Orthorhombic Sr2ScMn3O7 from first principles

The starting structure is that of Ba2LaCu3O7 (Pmmm), with Cu replaced by Mn, La replaced by Sc, and Ba replaced by Sr.

VASP relaxed the atoms and the lattice in PBE+U, with PBE PAW potentials (O, Sc_sv, Mn_pv, Sr_sv), a 520 eV cutoff, Gaussian smearing of 0.05 eV, U = 3.9 eV on Mn d and 6×6×2 k-points along the computed cell's own vectors. r2SCAN was run once at that geometry, with no U, from the same starting spins. The spins are collinear and spin–orbit coupling is left out, so no moment has an orbital part. An atom's moment is the part within a sphere round it, so the atoms' moments needn't add up to the cell's. In a test, such moments on V to Ni lay typically 0.2 to 0.4 μB from measured ordered moments. In a test, a search of spin orders like the one below ended with antiparallel spins for three in four known antiferromagnets, and with parallel ones for seven in eight ferromagnets.

Computing times, on virtual CPUs of a shared Intel Xeon server
Method | k-points | Work | Runs | Total CPU time
PBE+U (VASP) | 6×6×2 | 1 cell of 13 atoms, relaxed | 9 | 4.7 h
r2SCAN (VASP) | 6×6×2 | 1 cell of 13 atoms, fixed geometry | 1 | 32 min
A total includes any relaxation, mostly from another method's geometry, and further runs for band edges, spin states, other properties or references, whose cells and meshes can differ.

A machine-learned potential finds that the relaxed structure, once disturbed, distorts and gains about 58 meV per atom or more. In a metal, r2SCAN tends to overstate moments. The PBE+U formation energy is against the pure elements, each relaxed by the same method but with no U on Mn. It includes the fitted corrections of Wang et al. (2021) that the Materials Project uses: −0.687 eV for each O and −1.668 eV for each Mn. In a test on known compounds, such values lay typically 0.05 eV per atom from measured enthalpies, and over 0.18 in one case of ten. It doesn't show whether the crystal is stable against other compounds.

The crystal is orthorhombic, Pmmm (No. 47), with a = 3.748 Å, b = 3.977 Å, c = 11.644 Å. These and the sites are of the conventional cell, and the computed one has 13 atoms.

Element | Site | Position | Spin moment in PBE+U (μB) | Spin moment in r2SCAN (μB)
O | 2t | 1/2, 1/2, 0.1707 | 0.03 | 0.07
O | 1b | 1/2, 0, 0 | −0.01 | 0.02
O | 2s | 1/2, 0, 0.3839 | 0.00 | 0.04
O | 2r | 0, 1/2, 0.3899 | 0.00 | 0.05
Sc | 1c | 0, 0, 1/2 | 0.04 | 0.03
Mn | 2t | 1/2, 1/2, 0.3495 | 4.23 | 4.07
Mn | 1f | 1/2, 1/2, 0 | 4.01 | 3.52
Sr | 2q | 0, 0, 0.1748 | −0.01 | −0.01

Net spin moment of the 13-atom cell: PBE+U gives 13.00 μB, r2SCAN gives 12.45 μB
Formation energy: PBE+U gives −2.593 eV/atom
Volume: PBE+U gives 13.35 Å³ per atom

In PBE+U the state given has parallel spins, and no gap or one of under 0.1 eV. Its spins started with sizes of 5 μB on Mn. The crystal was first relaxed from a start with parallel spins, and two other patterns of signs were then tried at that geometry. The first state is the one given. The nearest other had antiparallel spins that cancel, and lay 7 meV per atom of Mn above it. So small a difference leaves the true order open. The relaxation kept the symmetry of the atoms and their starting spins. Any distortions of under 0.02 Å were then averaged out. r2SCAN reached another spin state than PBE+U did.